Relaxed structures from a DFT study of interstitial Al in C (Fd-3m)

They can include metastable forms and reference structures, such as a clean host or a free molecule. Learned potentials proposed many of the starting structures, and made any amorphous part.

A periodic cell (AlC128, charge -3), relaxed in DD-RSH-CAM:
129
Lattice="7.1195 -7.1195 0 7.1195 0 7.1195 0 -7.1195 7.1195" pbc="T T T"
C 6.658 -5.766 1.334
C 4.865 -3.932 1.258
C 3.1 -2.181 1.293
C 1.326 -0.424 1.315
C 3.885 -4.718 2.084
C 7.577 -8.484 2.192
C 5.833 -6.75 2.243
C 2.168 -3.065 2.175
C 6.724 -7.679 3.039
C 3.034 -3.892 3.002
C 6.738 -3.852 2.957
C 4.859 -2.142 3.037
C 8.398 -5.763 3.114
C 1.329 -2.209 3.084
C 3.098 -0.412 3.091
C 5.264 -6.204 3.481
Al 5.074 -4.433 3.546
C 3.863 -2.953 3.805
C 7.532 -6.779 3.938
C 7.572 -10.236 3.982
C 5.774 -8.529 3.986
C 9.327 -8.427 3.992
C 4.031 -6.773 4.045
C 2.249 -4.864 3.961
C 6.315 -6.221 4.56
C 3.121 -2.205 4.837
C 6.677 -9.371 4.874
C 4.808 -7.722 4.938
C 8.433 -7.557 4.866
C 3.159 -5.766 4.871
C 10.213 -5.764 4.876
C 1.355 -3.998 4.868
C 8.482 -3.931 4.891
C 6.668 -2.203 4.879
C 4.887 -0.424 4.873
C 6.472 -4.974 5.095
C 5.272 -4.247 5.291
C 7.569 -11.999 5.761
C 5.777 -10.238 5.766
C 9.373 -10.228 5.75
C 3.959 -8.512 5.786
C 7.567 -8.462 5.758
C 11.12 -8.438 5.759
C 5.697 -6.854 5.757
C 2.233 -6.646 5.756
C 9.314 -6.643 5.762
C 4.052 -4.933 5.858
C 7.591 -4.698 5.855
C 5.834 -3.057 5.874
C 4.881 -9.341 6.648
C 8.472 -9.341 6.638
C 6.668 -7.574 6.637
C 8.437 -5.735 6.65
C 10.226 -3.978 6.646
C 6.675 -11.116 6.654
C 3.106 -7.553 6.655
C 10.227 -7.539 6.652
C 1.34 -5.765 6.653
C 4.885 -5.846 6.693
C 12.008 -5.766 6.658
C 3.144 -4.007 6.657
C 4.895 -2.19 6.674
C 8.457 -2.184 6.66
C 6.67 -0.419 6.658
C 6.747 -3.877 6.79
C 7.554 -13.765 7.549
C 5.766 -11.994 7.549
C 9.349 -11.991 7.539
C 4 -10.192 7.513
C 7.572 -10.211 7.527
C 11.128 -10.22 7.548
C 2.216 -8.413 7.536
C 5.786 -8.428 7.521
C 9.345 -8.437 7.538
C 7.553 -6.645 7.522
C 9.33 -4.877 7.533
C 12.896 -8.425 7.559
C 3.997 -6.677 7.563
C 11.121 -6.646 7.558
C 5.811 -4.884 7.568
C 7.586 -3.05 7.607
C 8.462 -11.113 8.419
C 6.68 -9.277 8.381
C 10.235 -9.333 8.435
C 4.89 -7.537 8.423
C 8.461 -7.529 8.422
C 3.102 -5.772 8.441
C 6.681 -5.767 8.441
C 10.24 -5.724 8.432
C 4.896 -4.004 8.44
C 8.45 -3.965 8.434
C 6.682 -2.203 8.449
C 12.018 -7.547 8.456
C 5.82 -10.127 9.231
C 9.315 -13.761 9.336
C 7.545 -11.964 9.31
C 11.11 -12.002 9.328
C 9.335 -10.215 9.322
C 12.902 -10.236 9.323
C 3.998 -8.394 9.29
C 7.569 -8.413 9.305
C 11.123 -8.45 9.327
C 5.781 -6.655 9.322
C 9.364 -6.642 9.321
C 7.573 -4.878 9.325
C 10.212 -11.121 10.216
C 12.007 -9.37 10.211
C 8.46 -9.3 10.211
C 10.25 -7.552 10.22
C 6.673 -7.542 10.21
C 4.886 -5.77 10.216
C 8.471 -5.762 10.212
C 6.678 -4.001 10.215
C 11.107 -13.772 11.107
C 9.308 -11.994 11.122
C 12.899 -12.005 11.104
C 7.563 -10.187 11.081
C 11.104 -10.239 11.104
C 5.768 -8.432 11.099
C 9.346 -8.428 11.096
C 7.568 -6.652 11.1
C 12.005 -11.122 11.993
C 10.216 -9.344 12
C 8.46 -7.538 11.992
C 6.676 -5.77 11.994
C 12.897 -13.774 12.885
C 11.108 -12.001 12.884
C 9.35 -10.195 12.877
C 7.561 -8.423 12.88

A periodic cell (AlC128, charge +2, net moment 1 μB), relaxed in r2SCAN with forces of up to 0.13 eV/Å left:
129
Lattice="7.1195 -7.1195 0 7.1195 0 7.1195 0 -7.1195 7.1195" pbc="T T T"
C 6.679 -5.793 1.348
C 4.894 -4.007 1.342
C 3.121 -2.221 1.332
C 1.339 -0.442 1.333
C 7.568 -8.447 2.224
C 5.78 -6.679 2.237
C 4.002 -4.897 2.231
C 2.234 -3.109 2.22
C 6.677 -7.562 3.117
C 4.894 -5.786 3.12
C 8.445 -5.785 3.111
C 3.123 -4.002 3.113
C 6.671 -4.007 3.118
C 1.35 -2.208 3.108
C 4.894 -2.232 3.117
C 3.093 -0.469 3.09
C 7.593 -10.196 3.991
C 9.338 -8.459 4.008
C 5.783 -8.445 4.003
C 4 -6.673 4.006
C 7.558 -6.673 4.006
C 2.237 -4.886 3.997
C 5.78 -4.896 4.006
C 4.002 -3.121 4.008
C 6.685 -9.325 4.887
C 4.893 -7.56 4.894
C 8.445 -7.568 4.895
C 3.116 -5.782 4.892
C 6.672 -5.784 4.895
C 10.154 -5.786 4.897
C 1.367 -3.973 4.889
C 4.894 -4.01 4.897
C 8.445 -4 4.896
C 3.098 -2.248 4.901
C 6.679 -2.237 4.904
C 4.861 -0.6 4.968
C 7.604 -11.974 5.761
C 5.794 -10.203 5.789
C 9.343 -10.232 5.784
C 7.56 -8.451 5.786
C 11.072 -8.521 5.814
C 4 -8.446 5.782
C 2.221 -6.67 5.78
C 5.78 -6.673 5.782
C 9.317 -6.69 5.8
C 4 -4.896 5.783
C 7.558 -4.895 5.783
C 5.78 -3.127 5.79
C 12.781 -6.953 6.066
C 6.67 -11.132 6.663
C 8.444 -9.35 6.675
C 4.893 -9.331 6.676
C 3.113 -7.56 6.67
C 6.671 -7.562 6.672
C 10.208 -7.585 6.695
C 1.331 -5.785 6.663
C 4.893 -5.783 6.67
C 8.445 -5.784 6.678
C 3.109 -4.01 6.673
C 6.677 -4.006 6.672
C 10.213 -3.979 6.699
C 4.889 -2.258 6.697
C 8.459 -2.223 6.672
C 6.699 -0.519 6.749
C 11.982 -5.858 6.83
C 7.566 -13.797 7.572
C 5.788 -12.027 7.589
C 9.332 -12.015 7.557
C 4.009 -10.227 7.57
C 7.552 -10.238 7.564
C 11.111 -10.246 7.569
C 2.227 -8.451 7.561
C 5.782 -8.453 7.562
C 9.32 -8.466 7.576
C 12.907 -8.502 7.612
C 4 -6.672 7.555
C 7.56 -6.677 7.561
C 11.071 -6.704 7.631
C 5.783 -4.893 7.554
C 9.338 -4.898 7.569
C 7.568 -3.114 7.558
C 4.893 -7.566 8.441
C 3.106 -5.783 8.439
C 6.685 -5.776 8.435
C 4.898 -3.997 8.44
C 8.469 -3.997 8.438
C 8.445 -11.128 8.452
C 6.667 -9.345 8.456
C 10.225 -9.35 8.46
C 8.444 -7.565 8.46
C 12.008 -7.586 8.489
C 10.217 -5.79 8.478
C 6.682 -2.23 8.46
C 9.335 -13.79 9.334
C 7.558 -12.015 9.346
C 11.109 -11.998 9.315
C 5.781 -10.237 9.347
C 9.329 -10.233 9.342
C 12.908 -10.205 9.315
C 4.009 -8.459 9.337
C 7.551 -8.454 9.348
C 5.794 -6.679 9.311
C 9.343 -6.675 9.342
C 7.593 -4.881 9.307
C 11.111 -8.459 9.356
C 4.909 -5.759 10.115
C 6.736 -3.913 10.143
C 10.228 -11.119 10.229
C 8.445 -9.342 10.238
C 12.017 -9.33 10.227
C 6.67 -7.552 10.242
C 10.228 -7.563 10.24
C 8.486 -5.779 10.203
C 13.052 -11.857 10.969
C 11.041 -13.852 11.083
C 9.32 -12.003 11.113
C 7.558 -10.236 11.125
C 11.109 -10.206 11.107
C 5.788 -8.479 11.136
C 9.332 -8.448 11.125
C 7.604 -6.651 11.085
C 6.885 -5.615 11.845
Al 12.232 -12.938 12.045
C 12.029 -11.007 11.988
C 10.225 -9.329 12.013
C 8.45 -7.553 12.015
C 9.335 -10.225 12.9
C 7.566 -8.462 12.908
C 11.042 -11.972 12.962

A periodic cell (AlC128, net moment 1 μB), relaxed in r2SCAN:
129
Lattice="7.1195 -7.1195 0 7.1195 0 7.1195 0 -7.1195 7.1195" pbc="T T T"
C 4.913 -4.024 1.298
C 3.149 -2.236 1.306
C 1.372 -0.452 1.347
C 6.719 -5.798 1.354
C 7.594 -8.473 2.224
C 5.809 -6.696 2.223
C 4.014 -4.915 2.195
C 2.263 -3.148 2.186
C 6.698 -7.576 3.112
C 4.916 -5.793 3.096
C 8.476 -5.792 3.139
C 3.139 -4.027 3.092
C 6.689 -4.017 3.109
C 1.364 -2.254 3.096
C 4.918 -2.255 3.104
C 3.15 -0.472 3.12
C 7.583 -10.256 3.998
C 5.806 -8.455 4.001
C 9.364 -8.484 4
C 4.024 -6.669 3.989
C 7.577 -6.693 4.008
C 2.246 -4.906 3.992
C 5.798 -4.906 3.996
C 4.022 -3.138 3.992
C 6.685 -9.356 4.89
C 8.443 -7.617 4.889
C 4.919 -7.542 4.884
C 3.137 -5.785 4.886
C 6.686 -5.791 4.893
C 1.356 -4.02 4.886
C 4.912 -4.02 4.888
C 8.426 -3.942 4.887
C 3.134 -2.253 4.887
C 6.7 -2.246 4.895
C 4.961 -0.532 4.884
C 9.791 -5.566 5.24
C 7.583 -12.021 5.78
C 9.361 -10.256 5.781
C 5.793 -10.15 5.826
C 7.564 -8.488 5.78
C 11.143 -8.49 5.779
C 4.025 -8.382 5.775
C 9.22 -6.769 5.833
C 2.242 -6.664 5.782
C 5.8 -6.675 5.784
C 4.022 -4.902 5.784
C 7.544 -4.908 5.807
C 5.799 -3.133 5.785
C 10.071 -4.86 6.371
C 6.68 -11.136 6.668
C 8.468 -9.373 6.671
C 4.973 -9.235 6.719
C 6.674 -7.588 6.681
C 10.244 -7.606 6.67
C 3.136 -7.537 6.676
C 8.329 -5.927 6.746
C 1.358 -5.789 6.679
C 4.912 -5.787 6.677
C 3.134 -4.019 6.677
C 6.684 -4.019 6.678
C 4.918 -2.252 6.678
C 8.499 -2.213 6.664
C 6.744 -0.5 6.69
C 12.133 -5.914 6.793
C 4.09 -10.16 7.524
C 7.612 -3.143 7.543
C 7.603 -13.81 7.577
C 5.826 -12.054 7.575
C 9.365 -12.023 7.574
C 7.578 -10.256 7.563
C 11.143 -10.255 7.572
C 9.358 -8.491 7.566
C 12.941 -8.496 7.572
C 2.256 -8.448 7.563
C 5.813 -8.425 7.584
C 11.169 -6.751 7.589
C 4.023 -6.667 7.575
C 7.51 -6.744 7.596
C 9.31 -5.123 7.562
C 5.796 -4.907 7.573
C 8.515 -4.052 8.396
C 8.475 -11.14 8.462
C 6.692 -9.361 8.451
C 10.256 -9.369 8.461
C 4.919 -7.569 8.457
C 8.463 -7.606 8.46
C 12.043 -7.617 8.467
C 10.255 -5.872 8.472
C 3.137 -5.788 8.474
C 6.685 -5.816 8.456
C 4.916 -4.02 8.469
C 6.717 -2.257 8.454
C 5.797 -10.26 9.329
C 4.026 -8.481 9.331
C 7.583 -8.488 9.342
C 11.151 -8.477 9.346
C 5.822 -6.711 9.32
C 9.368 -6.713 9.345
C 7.612 -4.92 9.309
C 9.377 -13.8 9.369
C 7.592 -12.031 9.359
C 11.149 -12.027 9.367
C 9.362 -10.251 9.353
C 12.93 -10.255 9.351
C 8.468 -9.347 10.229
C 12.038 -9.344 10.236
C 6.707 -7.598 10.229
C 10.253 -7.562 10.216
C 4.962 -5.852 10.184
C 8.487 -5.806 10.221
C 6.718 -4.03 10.216
C 10.255 -11.123 10.27
C 11.259 -13.935 11.042
C 13.064 -12.147 10.995
C 7.557 -10.225 11.12
C 11.092 -10.123 11.123
C 5.831 -8.508 11.122
C 9.338 -8.393 11.083
C 7.603 -6.704 11.116
C 9.289 -11.97 11.16
C 10.2 -9.195 11.931
C 8.475 -7.556 12.005
C 6.743 -5.828 12.004
Al 11.624 -12.544 12.224
C 11.725 -10.741 12.302
C 9.369 -10.081 12.807
C 12.993 -13.893 12.947
C 7.603 -8.473 12.902
C 10.618 -10.738 13.393
